Relaxed structures: TiSn3S4Se4

One point defect at a time was put into TiSn3S4Se4: S vacancy (next to 2 Sn and 1 Ti); Sn-on-Se antisite; Se-on-Sn antisite (next to 2 S and 4 Se). The perfect cell has 24 atoms. Its lattice was held, and the atoms relaxed.

TiSn3S4Se4 (C2/m), relaxed in PBEsol (VASP):
{"group": "C2/m", "cell": {"a": 12.545, "b": 7.395, "c": 7.415, "beta": 124.16}, "sites": [["S", "4i", 0.2331, 0, 0.2283], ["S", "4i", 0.248, 0, 0.7554], ["Se", "8j", 0.0089, 0.2551, 0.2476], ["Sn", "2c", 0, 0, 0.5], ["Sn", "4e", 0.25, 0.25, 0], ["Ti", "2a", 0, 0, 0]]}

A neutral S vacancy (next to 2 Sn and 1 Ti) in TiSn3S4Se4 (C2/m), 24-atom cell, relaxed in PBEsol (VASP):
23
Lattice="0 -7.395 0 -6.4875 -3.6975 0.0664 -4.199 0 -11.8218" pbc="T T T"
Se -5.198 -1.939 -10.571
Se -5.297 -5.619 -10.414
S -8.483 -7.772 -10.259
Sn -9.343 -5.472 -8.927
Sn -6.331 -7.657 -8.827
Sn -3.3 -5.342 -8.614
S -4.175 -7.342 -7.405
S -4.036 -3.375 -7.331
Se -7.18 -5.6 -7.169
Se -7.527 -9.336 -7.113
Ti -8.472 -7.216 -5.891
Se -3.2 -5.496 -4.604
Se -3.214 -1.804 -4.512
S -6.525 -7.388 -4.398
S -6.499 -3.73 -4.331
Sn -7.549 -9.21 -2.946
Sn -7.535 -5.594 -2.896
Sn -4.307 -3.729 -2.924
S -2.304 -7.364 -1.517
S -2.138 -3.698 -1.491
Se -5.461 -9.336 -1.233
Se -5.438 -5.482 -1.196
Ti -0.491 -7.391 -0.218

A neutral Sn-on-Se antisite in TiSn3S4Se4 (C2/m), 24-atom cell, relaxed in PBEsol (VASP):
24
Lattice="0 -7.395 0 -6.4875 -3.6975 0.0664 -4.199 0 -11.8218" pbc="T T T"
Sn -6.497 -2.147 -11.101
Se -5.136 -5.587 -10.429
S -8.568 -3.745 -10.384
S -8.221 -7.573 -10.315
Sn -3.527 -2.005 -8.894
Sn -9.463 -9.341 -8.71
Sn -6.473 -7.008 -8.55
S -4.296 -7.411 -7.34
Se -7.816 -5.309 -7.185
S -4.126 -3.913 -7.207
Se -7.305 -9.163 -7.14
Ti -2.177 -3.667 -5.911
S -6.6 -7.382 -4.472
Se -3.229 -5.608 -4.513
Se -3.177 -1.812 -4.47
S -6.373 -3.74 -4.375
Sn -7.475 -9.288 -3.02
Sn -7.431 -5.578 -2.864
Sn -4.232 -3.721 -2.921
Se -5.197 -8.992 -1.375
S -2.072 -3.726 -1.404
S -1.796 -7.482 -1.221
Se -5.303 -5.533 -1.167
Ti -6.137 -10.774 -0.119

A neutral Se-on-Sn antisite (next to 2 S and 4 Se) in TiSn3S4Se4 (C2/m), 24-atom cell, relaxed in PBEsol (VASP):
{"group": "C2/m", "cell": {"a": 12.976, "b": 7.395, "c": 12.545, "beta": 108.97}, "sites": [["S", "4i", 0.1255, 0, 0.8806], ["S", "4i", 0.1275, 0.5, 0.3789], ["S", "4i", 0.1356, 0, 0.3708], ["S", "4i", 0.1369, 0.5, 0.8699], ["Se", "2a", 0, 0, 0], ["Se", "8j", 0.1223, 0.2469, 0.134], ["Se", "8j", 0.1268, 0.245, 0.6361], ["Sn", "2d", 0, 0.5, 0.5], ["Sn", "4e", 0.25, 0.25, 0], ["Sn", "4f", 0.25, 0.25, 0.5], ["Ti", "4i", 0.2486, 0, 0.2505]]}
